Trigonal ZnTiI6 from first principles

ZnTiI6 was derived from ZnZrI6 (R3; itself made from BiI3 by substitution) by replacing Zr by Ti.

PBE+D3(BJ): plane-wave DFT (VASP), gave the structure
PBE0: hybrid DFT (VASP), at the PBE+D3(BJ) geometry
PET-MAD-S 1.6+D3(BJ): machine-learned potential, relaxed for itself

Computing times, on virtual CPUs of a shared server
Method | k-points | One run
PBE+D3(BJ) (VASP) | 4×4×4 | 2.6 min on 1 CPU
r2SCAN+rVV10 (VASP) | 4×4×4 | 13 min on 2 CPUs
PBE0 (VASP) | 2×2×2 | 7.7 min on 1 CPU
PET-MAD-S 1.6+D3(BJ) | n/a | under 1 s on 1 CPU
One run is the wall time to compute the 8-atom cell from scratch, at fixed geometry with those k-points, plus any analysis of its bands, orbitals and charges, which differs between methods.

Spin-orbit coupling is left out of the properties listed below, though the crystal holds I. The formation energy's elemental references include the I2 molecule.

{"space_group": "R3 (No. 146, hexagonal axes)", "abc_angstrom": [6.955, 6.955, 19.597], "angles": [90, 90, 120], "sites": [["Zn", "3a", 0, 0, 0.3392], ["Ti", "3a", 0, 0, 0.6628], ["I", "9b", 0.3506, 0.0123, 0.0815], ["I", "9b", 0.3212, 0.3379, 0.2512]]}

Ti has 6 I at 2.72 to 2.78 Å; Zn has 6 I at 2.78 to 2.87 Å.

Property | Method and value
Band gap (eV) | PBE+D3(BJ) gives 0.70, PBE0 gives 2.26
Formation energy (eV/atom) | PBE+D3(BJ) gives −0.932, PET-MAD-S 1.6+D3(BJ) gives −1.019
Volume per atom (Å³) | PBE+D3(BJ) gives 34.21, PET-MAD-S 1.6+D3(BJ) gives 34.78
Bulk modulus (GPa) | PET-MAD-S 1.6+D3(BJ) gives 16
Highest TO phonon at Γ (cm⁻¹) | PBE+D3(BJ) gives 214, PET-MAD-S 1.6+D3(BJ) gives 227

In PBE+D3(BJ) the gap is direct; the valence edge is mainly I p; the conduction edge is mainly Ti d.

At 0 K, PBE+D3(BJ) finds no imaginary vibration at the zone centre.